Relaxed structures: GeTi3O8

A uniaxial stress strained GeTi3O8 along [0001]. Positive strain is tensile. Indices refer to the conventional cell of the ordered crystal (P312). The atoms and the rest of the lattice relaxed, so that the only stress is the imposed one.

GeTi3O8 (P312), relaxed in PBEsol (our DFT code):
{"group": "P312", "cell": {"a": 5.797, "c": 19.056}, "sites": [["Ge", "2g", 0, 0, 0.1543], ["O", "1c", "1/3", "2/3", 0], ["O", "1d", "1/3", "2/3", 0.5], ["O", "2g", 0, 0, 0.2457], ["O", "6l", 0.1253, 0.3328, 0.6271], ["O", "6l", 0.1487, 0.3274, 0.1242], ["Ti", "2g", 0, 0, 0.34], ["Ti", "2h", "1/3", "2/3", 0.0945], ["Ti", "2h", "1/3", "2/3", 0.4053]]}

GeTi3O8 (P312), relaxed in LDA (VASP):
{"group": "P312", "cell": {"a": 5.792, "c": 19.009}, "sites": [["Ge", "2g", 0, 0, 0.1545], ["O", "1c", "1/3", "2/3", 0], ["O", "1d", "1/3", "2/3", 0.5], ["O", "2g", 0, 0, 0.2466], ["O", "6l", 0.1284, 0.3328, 0.6266], ["O", "6l", 0.1447, 0.3289, 0.1241], ["Ti", "2g", 0, 0, 0.3406], ["Ti", "2h", "1/3", "2/3", 0.0943], ["Ti", "2h", "1/3", "2/3", 0.4054]]}

GeTi3O8 (P312), -1.5% uniaxial strain along [0001], relaxed in PBEsol (our DFT code):
{"group": "P312", "cell": {"a": 5.831, "c": 18.77}, "sites": [["Ge", "2g", 0, 0, 0.1534], ["O", "1c", "1/3", "2/3", 0], ["O", "1d", "1/3", "2/3", 0.5], ["O", "2g", 0, 0, 0.2459], ["O", "6l", 0.1249, 0.3328, 0.627], ["O", "6l", 0.1531, 0.327, 0.1239], ["Ti", "2g", 0, 0, 0.3411], ["Ti", "2h", "1/3", "2/3", 0.0954], ["Ti", "2h", "1/3", "2/3", 0.4043]]}

GeTi3O8 (P312), -1.5% uniaxial strain along [0001], relaxed in r2SCAN (our DFT code):
{"group": "P312", "cell": {"a": 5.81, "c": 18.803}, "sites": [["Ge", "2g", 0, 0, 0.1539], ["O", "1c", "1/3", "2/3", 0], ["O", "1d", "1/3", "2/3", 0.5], ["O", "2g", 0, 0, 0.2459], ["O", "6l", 0.1142, 0.3329, 0.627], ["O", "6l", 0.1492, 0.326, 0.1244], ["Ti", "2g", 0, 0, 0.3412], ["Ti", "2h", "1/3", "2/3", 0.0955], ["Ti", "2h", "1/3", "2/3", 0.4043]]}

GeTi3O8 (P312), -3% uniaxial strain along [0001], relaxed in PBEsol (our DFT code):
{"group": "P312", "cell": {"a": 5.86, "c": 18.484}, "sites": [["Ge", "2g", 0, 0, 0.1525], ["O", "1c", "1/3", "2/3", 0], ["O", "1d", "1/3", "2/3", 0.5], ["O", "2g", 0, 0, 0.2461], ["O", "6l", 0.1228, 0.3329, 0.6269], ["O", "6l", 0.1543, 0.3265, 0.1236], ["Ti", "2g", 0, 0, 0.3424], ["Ti", "2h", "1/3", "2/3", 0.0965], ["Ti", "2h", "1/3", "2/3", 0.4032]]}

GeTi3O8 (P312), -3% uniaxial strain along [0001], relaxed in r2SCAN (our DFT code):
{"group": "P312", "cell": {"a": 5.841, "c": 18.516}, "sites": [["Ge", "2g", 0, 0, 0.1531], ["O", "1c", "1/3", "2/3", 0], ["O", "1d", "1/3", "2/3", 0.5], ["O", "2g", 0, 0, 0.2462], ["O", "6l", 0.1125, 0.3329, 0.6268], ["O", "6l", 0.1527, 0.3256, 0.1242], ["Ti", "2g", 0, 0, 0.3425], ["Ti", "2h", "1/3", "2/3", 0.0965], ["Ti", "2h", "1/3", "2/3", 0.4032]]}

GeTi3O8 (P312), -4.5% uniaxial strain along [0001], relaxed in PBEsol (our DFT code):
{"group": "P312", "cell": {"a": 5.889, "c": 18.198}, "sites": [["Ge", "2g", 0, 0, 0.1516], ["O", "1c", "1/3", "2/3", 0], ["O", "1d", "1/3", "2/3", 0.5], ["O", "2g", 0, 0, 0.2465], ["O", "6l", 0.1207, 0.333, 0.6267], ["O", "6l", 0.1568, 0.3261, 0.1233], ["Ti", "2g", 0, 0, 0.3438], ["Ti", "2h", "1/3", "2/3", 0.0976], ["Ti", "2h", "1/3", "2/3", 0.4021]]}

GeTi3O8 (P312), -4.5% uniaxial strain along [0001], relaxed in LDA (VASP):
{"group": "P312", "cell": {"a": 5.889, "c": 18.153}, "sites": [["Ge", "2g", 0, 0, 0.1517], ["O", "1c", "1/3", "2/3", 0], ["O", "1d", "1/3", "2/3", 0.5], ["O", "2g", 0, 0, 0.2474], ["O", "6l", 0.125, 0.333, 0.6262], ["O", "6l", 0.158, 0.3278, 0.1233], ["Ti", "2g", 0, 0, 0.3446], ["Ti", "2h", "1/3", "2/3", 0.0975], ["Ti", "2h", "1/3", "2/3", 0.4022]]}

GeTi3O8 (P312), -4.5% uniaxial strain along [0001], relaxed in r2SCAN (our DFT code):
{"group": "P312", "cell": {"a": 5.871, "c": 18.23}, "sites": [["Ge", "2g", 0, 0, 0.1522], ["O", "1c", "1/3", "2/3", 0], ["O", "1d", "1/3", "2/3", 0.5], ["O", "2g", 0, 0, 0.2465], ["O", "6l", 0.1117, 0.333, 0.6267], ["O", "6l", 0.1575, 0.3252, 0.1239], ["Ti", "2g", 0, 0, 0.3439], ["Ti", "2h", "1/3", "2/3", 0.0975], ["Ti", "2h", "1/3", "2/3", 0.4022]]}

GeTi3O8 (P312), -4.5% uniaxial strain along [0001], other dimensions held, relaxed in PBEsol (our DFT code):
{"group": "P312", "cell": {"a": 5.799, "c": 18.198}, "sites": [["Ge", "2g", 0, 0, 0.152], ["O", "1c", "1/3", "2/3", 0], ["O", "1d", "1/3", "2/3", 0.5], ["O", "2g", 0, 0, 0.2468], ["O", "6l", 0.097, 0.333, 0.6265], ["O", "6l", 0.1131, 0.326, 0.1236], ["Ti", "2g", 0, 0, 0.3441], ["Ti", "2h", "1/3", "2/3", 0.0975], ["Ti", "2h", "1/3", "2/3", 0.4022]]}

GeTi3O8 (P312), -4.5% uniaxial strain along [0001], other dimensions held, relaxed in r2SCAN (our DFT code):
{"group": "P312", "cell": {"a": 5.713, "c": 18.23}, "sites": [["Ge", "2g", 0, 0, 0.1524], ["O", "1c", "1/3", "2/3", 0], ["O", "1d", "1/3", "2/3", 0.5], ["O", "2g", 0, 0, 0.2466], ["O", "6l", 0.0788, 0.333, 0.6267], ["O", "6l", 0.0937, 0.3248, 0.124], ["Ti", "2g", 0, 0, 0.3438], ["Ti", "2h", "1/3", "2/3", 0.0974], ["Ti", "2h", "1/3", "2/3", 0.4023]]}
